Hexagonal LiMgSn from first principles

LiMgSn was modelled from LiAuSn (P63/mmc) by replacing Au by Hg, then replacing Hg by Mg.

How was it computed?
GPAW relaxed the cell in PBE, with GPAW's PBE PAW data sets, plane waves to 550 eV, Gaussian smearing of 0.1 eV. A copy was also relaxed with the machine-learned potential MACE-MPA-0 and PBEsol (VASP).

Computing times, on virtual CPUs of a shared server
Method | k-points | One run
PBE (GPAW) | 8×8×5 | 2.6 min on 2 CPUs
PBEsol (VASP) | 8×8×5 | not given
r2SCAN+SOC (VASP) | 8×8×5 | not given
MACE-MPA-0 | n/a | under 1 s on 1 CPU
One run is the wall time to compute the 6-atom cell from scratch, at fixed geometry with those k-points, plus any analysis of its bands, orbitals and charges, which differs between methods.

A machine-learned potential finds that this structure, once disturbed, distorts and gains at least 23 meV per atom. The density of states is a broadened average over interpolated bands, and can be 20% or more from the value at the Fermi level itself.

Where are the atoms?
The crystal is hexagonal (P63/mmc). Its primitive cell in POSCAR format:
LiMgSn
1.0
4.9391 0 0
-2.4696 4.2774 0
0 0 6.3061
Li Sn Mg
2 2 2
Direct
0 0 0
0 0 0.5
0.6667 0.3333 0.25
0.3333 0.6667 0.75
0.3333 0.6667 0.25
0.6667 0.3333 0.75

What does the calculation predict?
Method | Formation energy (eV/atom) | Volume per atom (Å³) | Density of states at E_F (states/eV per atom) | Highest phonon at Γ (cm⁻¹)
PBE | −0.235 | 22.20 | 0.38 | 277
MACE-MPA-0 | −0.249 | 22.06 | n/a | 272
PBEsol | −0.268 | 21.52 | 0.38 | n/a

It has no band gap in PBE, and the states at the Fermi level are mainly Sn p.

What is known of its stability?
At 0 K, PBE finds it unstable, with imaginary vibration at the zone centre (down to 41i cm⁻¹).